Relaxed structures: ZnGeAs2

In ZnGeAs2, one Ge atom in 8 was replaced by Cr, Ag or Pt. All runs used one cell of 32 atoms, in which the atoms and the lattice relaxed.

Cr substituting for Ge in ZnGeAs2 (I-42d), 1 in 8, spin-polarized, relaxed in r2SCAN:
{"group": "I-4", "cell": {"a": 8.021, "c": 22.343}, "sites": [["As", "8g", 0, 0.7501, 0.0622], ["As", "8g", 0.0007, 0.2512, 0.3129], ["As", "8g", 0.0008, 0.7506, 0.8121], ["As", "8g", 0.0037, 0.7552, 0.5621], ["Cr", "2b", 0, 0, 0.5], ["Ge", "2a", 0, 0, 0], ["Ge", "2c", 0, 0.5, 0.25], ["Ge", "2d", 0, 0.5, 0.75], ["Ge", "8g", 0.2482, 0.2496, 0.8749], ["Zn", "4e", 0, 0, 0.251], ["Zn", "4f", 0, 0.5, 0.5012], ["Zn", "8g", 0.2485, 0.2507, 0.6244]]}

Cr substituting for Ge in ZnGeAs2 (I-42d), 1 in 8, spin-polarized, relaxed in PBEsol:
{"group": "I-4", "cell": {"a": 7.993, "c": 22.249}, "sites": [["As", "8g", 0.0008, 0.7503, 0.3129], ["As", "8g", 0.0013, 0.2514, 0.0621], ["As", "8g", 0.0021, 0.7513, 0.8124], ["As", "8g", 0.003, 0.7579, 0.5608], ["Cr", "2b", 0, 0, 0.5], ["Ge", "2a", 0, 0, 0], ["Ge", "2c", 0, 0.5, 0.25], ["Ge", "2d", 0, 0.5, 0.75], ["Ge", "8g", 0.2487, 0.2499, 0.8751], ["Zn", "4e", 0, 0, 0.2507], ["Zn", "4f", 0, 0.5, 0.5015], ["Zn", "8g", 0.2474, 0.2506, 0.624]]}

Cr substituting for Ge in ZnGeAs2 (I-42d), 1 in 8, spin-polarized, relaxed in r2SCAN+rVV10:
{"group": "I-4", "cell": {"a": 7.989, "c": 22.25}, "sites": [["As", "8g", 0.0002, 0.2502, 0.0622], ["As", "8g", 0.0005, 0.251, 0.313], ["As", "8g", 0.0012, 0.7508, 0.8121], ["As", "8g", 0.0037, 0.7552, 0.562], ["Cr", "2b", 0, 0, 0.5], ["Ge", "2a", 0, 0, 0], ["Ge", "2c", 0, 0.5, 0.25], ["Ge", "2d", 0, 0.5, 0.75], ["Ge", "8g", 0.2481, 0.2494, 0.8749], ["Zn", "4e", 0, 0, 0.2511], ["Zn", "4f", 0, 0.5, 0.5012], ["Zn", "8g", 0.2484, 0.2507, 0.6244]]}

Ag substituting for Ge in ZnGeAs2 (I-42d), 1 in 8, relaxed in r2SCAN:
{"group": "I-4", "cell": {"a": 8.026, "c": 22.477}, "sites": [["Ag", "2b", 0, 0, 0.5], ["As", "8g", 0.0007, 0.2567, 0.5648], ["As", "8g", 0.0011, 0.7508, 0.0625], ["As", "8g", 0.0013, 0.7541, 0.8101], ["As", "8g", 0.0023, 0.2525, 0.314], ["Ge", "2a", 0, 0, 0], ["Ge", "2c", 0, 0.5, 0.25], ["Ge", "2d", 0, 0.5, 0.75], ["Ge", "8g", 0.2438, 0.2521, 0.8751], ["Zn", "4e", 0, 0, 0.2538], ["Zn", "4f", 0, 0.5, 0.5006], ["Zn", "8g", 0.2471, 0.751, 0.8746]]}

Ag substituting for Ge in ZnGeAs2 (I-42d), 1 in 8, relaxed in PBEsol:
{"group": "I-4", "cell": {"a": 8.0, "c": 22.402}, "sites": [["Ag", "2b", 0, 0, 0.5], ["As", "8g", 0.0005, 0.7491, 0.0623], ["As", "8g", 0.0006, 0.2515, 0.3142], ["As", "8g", 0.0019, 0.7553, 0.8102], ["As", "8g", 0.0028, 0.2549, 0.5643], ["Ge", "2a", 0, 0, 0], ["Ge", "2c", 0, 0.5, 0.25], ["Ge", "2d", 0, 0.5, 0.75], ["Ge", "8g", 0.2442, 0.2529, 0.8753], ["Zn", "4e", 0, 0, 0.2539], ["Zn", "4f", 0, 0.5, 0.5012], ["Zn", "8g", 0.2463, 0.7518, 0.8747]]}

Ag substituting for Ge in ZnGeAs2 (I-42d), 1 in 8, relaxed in r2SCAN+rVV10:
{"group": "I-4", "cell": {"a": 7.995, "c": 22.374}, "sites": [["Ag", "2b", 0, 0, 0.5], ["As", "8g", 0.0009, 0.7506, 0.0625], ["As", "8g", 0.0012, 0.2567, 0.5647], ["As", "8g", 0.0015, 0.7544, 0.8101], ["As", "8g", 0.0021, 0.2524, 0.3141], ["Ge", "2a", 0, 0, 0], ["Ge", "2c", 0, 0.5, 0.25], ["Ge", "2d", 0, 0.5, 0.75], ["Ge", "8g", 0.2437, 0.2523, 0.8752], ["Zn", "4e", 0, 0, 0.2539], ["Zn", "4f", 0, 0.5, 0.5005], ["Zn", "8g", 0.2471, 0.7512, 0.8746]]}

Pt substituting for Ge in ZnGeAs2 (I-42d), 1 in 8, relaxed in r2SCAN:
{"group": "I-4", "cell": {"a": 8.055, "c": 22.161}, "sites": [["As", "8g", 0.001, 0.7496, 0.8122], ["As", "8g", 0.0014, 0.7511, 0.0626], ["As", "8g", 0.0021, 0.2491, 0.5596], ["As", "8g", 0.0027, 0.2503, 0.3134], ["Ge", "2a", 0, 0, 0], ["Ge", "2c", 0, 0.5, 0.25], ["Ge", "2d", 0, 0.5, 0.75], ["Ge", "8g", 0.2459, 0.7468, 0.6236], ["Pt", "2b", 0, 0, 0.5], ["Zn", "4e", 0, 0, 0.2508], ["Zn", "4f", 0, 0.5, 0.0006], ["Zn", "8g", 0.2495, 0.7504, 0.3754]]}

Pt substituting for Ge in ZnGeAs2 (I-42d), 1 in 8, relaxed in PBEsol:
{"group": "I-4", "cell": {"a": 8.028, "c": 22.128}, "sites": [["As", "8g", 0.0009, 0.7494, 0.0624], ["As", "8g", 0.0013, 0.2491, 0.3134], ["As", "8g", 0.0017, 0.751, 0.8123], ["As", "8g", 0.0046, 0.2479, 0.5598], ["Ge", "2a", 0, 0, 0], ["Ge", "2c", 0, 0.5, 0.25], ["Ge", "2d", 0, 0.5, 0.75], ["Ge", "8g", 0.245, 0.7473, 0.6235], ["Pt", "2b", 0, 0, 0.5], ["Zn", "4e", 0, 0, 0.2508], ["Zn", "4f", 0, 0.5, 0.5001], ["Zn", "8g", 0.2492, 0.2501, 0.1248]]}

Pt substituting for Ge in ZnGeAs2 (I-42d), 1 in 8, relaxed in r2SCAN+rVV10:
{"group": "I-4", "cell": {"a": 8.027, "c": 22.034}, "sites": [["As", "8g", 0.0012, 0.7511, 0.0627], ["As", "8g", 0.0013, 0.7498, 0.8123], ["As", "8g", 0.0026, 0.25, 0.5593], ["As", "8g", 0.0028, 0.2501, 0.3135], ["Ge", "2a", 0, 0, 0], ["Ge", "2c", 0, 0.5, 0.25], ["Ge", "2d", 0, 0.5, 0.75], ["Ge", "8g", 0.2454, 0.7465, 0.6234], ["Pt", "2b", 0, 0, 0.5], ["Zn", "4e", 0, 0, 0.2508], ["Zn", "4f", 0, 0.5, 0.001], ["Zn", "8g", 0.2493, 0.7506, 0.3754]]}
